Relaxed structures: GeSiO4

Films of GeSiO4 with (001) faces were cut to different thicknesses. Each has the bulk's composition, and bare surfaces. Indices refer to the conventional cell of the ordered crystal (P21). On the tetragonal axes of the simpler crystal in which Si and Ge aren't told apart, (001) is of the type {001}. The in-plane lattice was held at the bulk's, and all atoms relaxed.

GeSiO4 (P21), relaxed in PBEsol (GPAW):
{"group": "P2_1", "cell": {"a": 4.975, "b": 5.012, "c": 7.02, "beta": 90.22}, "sites": [["Ge", "2a", 0.0685, 0.6887, 0.6284], ["O", "2a", 0.0235, 0.3424, 0.5889], ["O", "2a", 0.108, 0.2872, 0.1667], ["O", "2a", 0.411, 0.7443, 0.6799], ["O", "2a", 0.4874, 0.6222, 0.0561], ["Si", "2a", 0.4301, 0.3152, 0.1212]]}

The (001) surface of GeSiO4 (P21), 7.0 Å film, relaxed in PBEsol (GPAW):
12
Lattice="4.975 0 0 0 5.0123 0 0 0 18.841" pbc="T T F"
O 0.212 3.203 6.164
Ge 4.663 1.913 7.053
O 3.016 1.303 7.215
O 0.576 0.923 8.223
Si 2.187 0.858 8.557
O 2.497 4.332 9.007
O 2.53 1.825 9.834
Si 2.839 3.364 10.284
O 4.45 3.429 10.618
O 2.01 3.809 11.626
Ge 0.364 4.419 11.788
O 4.815 0.697 12.677

The (001) surface of GeSiO4 (P21), 14.1 Å film, relaxed in PBEsol (GPAW):
24
Lattice="4.975 0 0 0 5.0123 0 0 0 25.8767" pbc="T T F"
O 0.207 3.228 6.138
Ge 4.669 1.94 7.038
O 3.026 1.323 7.211
O 0.587 0.972 8.222
Si 2.194 0.896 8.559
O 2.495 4.372 9.02
O 2.561 1.866 9.826
Si 2.869 3.402 10.276
O 4.476 3.514 10.602
O 2.086 3.78 11.667
Ge 0.38 4.03 12.036
O 0.13 0.75 12.312
O 4.922 3.256 13.565
Ge 4.672 1.524 13.84
O 2.966 1.274 14.209
O 0.576 1.007 15.275
Si 2.183 0.896 15.6
O 2.491 4.372 16.05
O 2.557 1.866 16.856
Si 2.858 3.402 17.318
O 4.465 3.479 17.655
O 2.027 3.829 18.665
Ge 0.383 4.446 18.838
O 4.845 0.722 19.738

The (001) surface of GeSiO4 (P21), 21.1 Å film, relaxed in PBEsol (GPAW):
36
Lattice="4.975 0 0 0 5.0123 0 0 0 32.9123" pbc="T T F"
O 0.204 3.24 6.121
Ge 4.667 1.95 7.018
O 3.025 1.331 7.19
O 0.587 0.986 8.203
Si 2.194 0.907 8.539
O 2.492 4.383 9.003
O 2.566 1.877 9.805
Si 2.868 3.414 10.259
O 4.474 3.531 10.585
O 2.084 3.785 11.651
Ge 0.379 4.04 12.022
O 0.14 0.76 12.305
O 4.916 3.266 13.55
Ge 4.68 1.533 13.834
O 2.977 1.267 14.206
O 0.588 1.038 15.273
Si 2.191 0.909 15.601
O 2.486 4.387 16.065
O 2.592 1.881 16.847
Si 2.887 3.416 17.311
O 4.49 3.544 17.64
O 2.101 3.774 18.706
Ge 0.398 4.039 19.079
O 0.162 0.76 19.362
O 4.938 3.266 20.607
Ge 4.699 1.533 20.89
O 2.994 1.279 21.261
O 0.604 1.024 22.327
Si 2.21 0.908 22.654
O 2.512 4.384 23.107
O 2.585 1.877 23.909
Si 2.884 3.413 24.374
O 4.491 3.493 24.709
O 2.053 3.837 25.723
Ge 0.411 4.456 25.894
O 4.873 0.734 26.791
